Relaxed structures: WMoS4

The amount of As in strained WMoS4 was varied, by putting it in place of one S atom (next to 3 W) in cells of 24 and 6 atoms. In each cell the atoms and the lattice normal to the strained plane relaxed.

As substituting for S (next to 3 W) in WMoS4 (P-6m2), under -3% of biaxial strain in the (0001) plane, 6.25% As, spin-polarized, relaxed in PBE+D3(BJ) (VASP):
{"group": "P3m1", "cell": {"a": 6.113, "c": 12.235}, "sites": [["As", "1b", "1/3", "2/3", 0.3483], ["Mo", "1b", "1/3", "2/3", 0.0006], ["Mo", "3d", 0.3331, 0.1666, 0], ["S", "1a", 0, 0, 0.1309], ["S", "1a", 0, 0, 0.8694], ["S", "1b", "1/3", "2/3", 0.6333], ["S", "3d", 0.0004, 0.5002, 0.8696], ["S", "3d", 0.3328, 0.1664, 0.3701], ["S", "3d", 0.3336, 0.1668, 0.6332], ["S", "3d", 0.5004, 0.0008, 0.1307], ["W", "1a", 0, 0, 0.5014], ["W", "3d", 0.0029, 0.5014, 0.5017]]}

As substituting for S (next to 3 W) in WMoS4 (P-6m2), under -3% of biaxial strain in the (0001) plane, 25% As, relaxed in PBE+D3(BJ) (VASP):
6
Lattice="1.5282 -2.6469 0 1.5282 2.6469 0 0 0 12.6826" pbc="T T T"
S 1.528 0.882 1.563
As 0 0 4.505
W 1.528 0.882 6.52
S 0 0 8.109
S 1.528 0.882 11.047
Mo 0 0 12.645
